Cs2SrCdCl6 (Fm-3m)

The starting structure is a calculated one from the Alexandria database (agm004473000).

How was it computed?
VASP relaxed the cell in HSE06, with PBE PAW potentials (Cl, Sr_sv, Cd, Cs_sv), a 450 eV cutoff, Gaussian smearing of 0.02 eV, 25% exact exchange screened at 0.2 1/Å, and energies, forces and stresses corrected to twice the k-points along each axis by r2SCAN's change. A copy was also relaxed with r2SCAN (VASP) and the machine-learned potential PET-MAD-S 1.6+D3(BJ).

Computing times, on virtual CPUs of a shared Intel Xeon server
Method | k-points | One run
HSE06 (VASP) | 3×3×3 | not given
r2SCAN (VASP) | 4×4×4 | not given
r2SCAN+D3(BJ) (GPAW) | 4×4×4 | 4 min on 2 CPUs
TASK (GPAW) | 4×4×4 | 3.9 min on 2 CPUs
DD-RSH-CAM (VASP) | 2×2×2 | not given
HSE06+BSE (VASP) | 4×4×4 | not given
PET-MAD-S 1.6+D3(BJ) | n/a | under 1 s on 1 CPU
One run is the wall time to compute the 10-atom cell from scratch, at fixed geometry with those k-points, plus any analysis of its bands, orbitals and charges, which differs between methods. One run of DD-RSH-CAM (VASP) leaves out the run for its permittivity. Semilocal runs correct the energies, forces and stresses of HSE06 (VASP) for a coarse k-mesh, and a single run's time leaves them out. The time of a method with +BSE in its name includes its semilocal bands and screening, but not the run whose gap it borrows.

What does the calculation predict?
Property | Method and value
Band gap (eV) | HSE06 gives 5.56, r2SCAN gives 4.91
Formation energy (eV/atom) | HSE06 gives −2.018, r2SCAN gives −2.192, PET-MAD-S 1.6+D3(BJ) gives −2.282
Volume per atom (Å³) | HSE06 gives 32.97, r2SCAN gives 32.47, PET-MAD-S 1.6+D3(BJ) gives 31.81
Bulk modulus (GPa) | PET-MAD-S 1.6+D3(BJ) gives 29

In HSE06 the valence edge is mainly Cl p. The hybrid DD-RSH-CAM in the program VASP disagrees on the band gap, giving 7.49 eV. Excitons were added by the Bethe-Salpeter equation (HSE06+BSE, in VASP), on PBEsol bands moved rigidly to the gap of HSE06. In tests, such excitons' binding energies lay up to 35% above those of published calculations. The ions are held still. In a polar crystal their screening weakens the real binding, at times severalfold if it is well under 1 eV. The equation's k-mesh and limited bands can put its refractive index 5% off, or 10% near the absorption edge. HSE06's gap is often 1 to 3 eV too narrow in a wide-gap crystal, and about 1 eV in a thin film, which puts the excitons too low by as much, and an index up to 15% too high. In HSE06+BSE, the lowest direct exciton's binding energy is 0.93 eV and the mean refractive index at 589 nm is 1.81. The binding energy counts from the smallest direct gap, and that exciton is dark or weak.

What is known of its stability?
At 0 K, PBEsol in the program VASP finds it unstable, with imaginary vibration at the zone centre (down to 35i cm⁻¹).

Where are the atoms?
The crystal is cubic (Fm-3m). Its primitive cell in POSCAR format:
Cs2SrCdCl6
1.0
0 5.483 5.483
5.483 0 5.483
5.483 5.483 0
Cl Sr Cd Cs
6 1 1 2
Direct
0.7404 0.2596 0.2596
0.2596 0.7404 0.7404
0.2596 0.7404 0.2596
0.7404 0.2596 0.7404
0.2596 0.2596 0.7404
0.7404 0.7404 0.2596
0 0 0
0.5 0.5 0.5
0.25 0.25 0.25
0.75 0.75 0.75